Relaxed structures: Al2NP

Biaxial strain was applied to Al2NP in the (0001) plane. Positive strain is tensile. Indices refer to the conventional cell of the ordered crystal (P3m1). The atoms and the rest of the lattice relaxed, so that the only stress is the imposed one.

Al2NP (P3m1), relaxed in RPBE (GPAW):
{"group": "P3m1", "cell": {"a": 3.519, "c": 5.829}, "sites": [["Al", "1a", 0, 0, 0.5476], ["Al", "1c", "2/3", "1/3", 0.9622], ["N", "1a", 0, 0, 0.878], ["P", "1c", "2/3", "1/3", 0.3722]]}

Al2NP (P3m1), relaxed in PBE (SIESTA):
{"group": "P3m1", "cell": {"a": 3.503, "c": 5.816}, "sites": [["Al", "1a", 0, 0, 0.5476], ["Al", "1c", "2/3", "1/3", 0.963], ["N", "1a", 0, 0, 0.878], ["P", "1c", "2/3", "1/3", 0.3715]]}

Al2NP (P3m1), -2.4% biaxial strain in the (0001) plane, relaxed in PBEsol (VASP) (doubtful: the k-mesh, or the interpolation on it, may be too coarse):
{"group": "P3m1", "cell": {"a": 3.377, "c": 5.854}, "sites": [["Al", "1a", 0, 0, 0.5534], ["Al", "1c", "2/3", "1/3", 0.9628], ["N", "1a", 0, 0, 0.8777], ["P", "1c", "2/3", "1/3", 0.3661]]}

Al2NP (P3m1), -2.4% biaxial strain in the (0001) plane, relaxed in RPBE (GPAW):
{"group": "P3m1", "cell": {"a": 3.434, "c": 5.91}, "sites": [["Al", "1a", 0, 0, 0.5513], ["Al", "1c", "2/3", "1/3", 0.9636], ["N", "1a", 0, 0, 0.8772], ["P", "1c", "2/3", "1/3", 0.368]]}

Al2NP (P3m1), -2.4% biaxial strain in the (0001) plane, relaxed in PBE (SIESTA):
{"group": "P3m1", "cell": {"a": 3.419, "c": 5.893}, "sites": [["Al", "1a", 0, 0, 0.5514], ["Al", "1c", "2/3", "1/3", 0.9641], ["N", "1a", 0, 0, 0.8771], ["P", "1c", "2/3", "1/3", 0.3674]]}

Al2NP (P3m1), -1.2% biaxial strain in the (0001) plane, relaxed in PBEsol (VASP) (doubtful: the k-mesh, or the interpolation on it, may be too coarse):
{"group": "P3m1", "cell": {"a": 3.419, "c": 5.814}, "sites": [["Al", "1a", 0, 0, 0.5518], ["Al", "1c", "2/3", "1/3", 0.9617], ["N", "1a", 0, 0, 0.8784], ["P", "1c", "2/3", "1/3", 0.3681]]}

Al2NP (P3m1), -1.2% biaxial strain in the (0001) plane, relaxed in RPBE (GPAW):
{"group": "P3m1", "cell": {"a": 3.477, "c": 5.862}, "sites": [["Al", "1a", 0, 0, 0.5488], ["Al", "1c", "2/3", "1/3", 0.9633], ["N", "1a", 0, 0, 0.8776], ["P", "1c", "2/3", "1/3", 0.3703]]}

Al2NP (P3m1), -1.2% biaxial strain in the (0001) plane, relaxed in PBE (SIESTA):
{"group": "P3m1", "cell": {"a": 3.461, "c": 5.85}, "sites": [["Al", "1a", 0, 0, 0.5491], ["Al", "1c", "2/3", "1/3", 0.9637], ["N", "1a", 0, 0, 0.8775], ["P", "1c", "2/3", "1/3", 0.3696]]}

Al2NP (P3m1), +1.2% biaxial strain in the (0001) plane, relaxed in PBEsol (VASP):
{"group": "P3m1", "cell": {"a": 3.502, "c": 5.729}, "sites": [["Al", "1a", 0, 0, 0.5481], ["Al", "1c", "2/3", "1/3", 0.9599], ["N", "1a", 0, 0, 0.8794], ["P", "1c", "2/3", "1/3", 0.3725]]}

Al2NP (P3m1), +1.2% biaxial strain in the (0001) plane, relaxed in RPBE (GPAW):
{"group": "P3m1", "cell": {"a": 3.561, "c": 5.796}, "sites": [["Al", "1a", 0, 0, 0.5464], ["Al", "1c", "2/3", "1/3", 0.9611], ["N", "1a", 0, 0, 0.8784], ["P", "1c", "2/3", "1/3", 0.374]]}

Al2NP (P3m1), +1.2% biaxial strain in the (0001) plane, relaxed in PBE (SIESTA):
{"group": "P3m1", "cell": {"a": 3.545, "c": 5.783}, "sites": [["Al", "1a", 0, 0, 0.5462], ["Al", "1c", "2/3", "1/3", 0.9619], ["N", "1a", 0, 0, 0.8784], ["P", "1c", "2/3", "1/3", 0.3735]]}

Al2NP (P3m1), +2.4% biaxial strain in the (0001) plane, relaxed in PBEsol (VASP):
{"group": "P3m1", "cell": {"a": 3.544, "c": 5.693}, "sites": [["Al", "1a", 0, 0, 0.5469], ["Al", "1c", "2/3", "1/3", 0.9587], ["N", "1a", 0, 0, 0.88], ["P", "1c", "2/3", "1/3", 0.3745]]}

Al2NP (P3m1), +2.4% biaxial strain in the (0001) plane, relaxed in RPBE (GPAW):
{"group": "P3m1", "cell": {"a": 3.603, "c": 5.763}, "sites": [["Al", "1a", 0, 0, 0.5452], ["Al", "1c", "2/3", "1/3", 0.9601], ["N", "1a", 0, 0, 0.8788], ["P", "1c", "2/3", "1/3", 0.3759]]}

Al2NP (P3m1), +2.4% biaxial strain in the (0001) plane, relaxed in r2SCAN (VASP):
{"group": "P3m1", "cell": {"a": 3.546, "c": 5.688}, "sites": [["Al", "1a", 0, 0, 0.5458], ["Al", "1c", "2/3", "1/3", 0.9605], ["N", "1a", 0, 0, 0.8782], ["P", "1c", "2/3", "1/3", 0.3756]]}

Al2NP (P3m1), +2.4% biaxial strain in the (0001) plane, relaxed in PBE (SIESTA):
{"group": "P3m1", "cell": {"a": 3.587, "c": 5.751}, "sites": [["Al", "1a", 0, 0, 0.5449], ["Al", "1c", "2/3", "1/3", 0.9609], ["N", "1a", 0, 0, 0.8788], ["P", "1c", "2/3", "1/3", 0.3754]]}

Al2NP (P3m1), +2.4% biaxial strain in the (0001) plane, other dimensions held, relaxed in PBEsol (VASP):
{"group": "P3m1", "cell": {"a": 3.544, "c": 5.762}, "sites": [["Al", "1a", 0, 0, 0.5473], ["Al", "1c", "2/3", "1/3", 0.9602], ["N", "1a", 0, 0, 0.8784], ["P", "1c", "2/3", "1/3", 0.3741]]}

Al2NP (P3m1), +2.4% biaxial strain in the (0001) plane, other dimensions held, relaxed in RPBE (GPAW):
{"group": "P3m1", "cell": {"a": 3.603, "c": 5.83}, "sites": [["Al", "1a", 0, 0, 0.5457], ["Al", "1c", "2/3", "1/3", 0.9615], ["N", "1a", 0, 0, 0.8773], ["P", "1c", "2/3", "1/3", 0.3755]]}

Al2NP (P3m1), +2.4% biaxial strain in the (0001) plane, other dimensions held, relaxed in PBE (SIESTA):
{"group": "P3m1", "cell": {"a": 3.587, "c": 5.816}, "sites": [["Al", "1a", 0, 0, 0.5453], ["Al", "1c", "2/3", "1/3", 0.9623], ["N", "1a", 0, 0, 0.8774], ["P", "1c", "2/3", "1/3", 0.375]]}
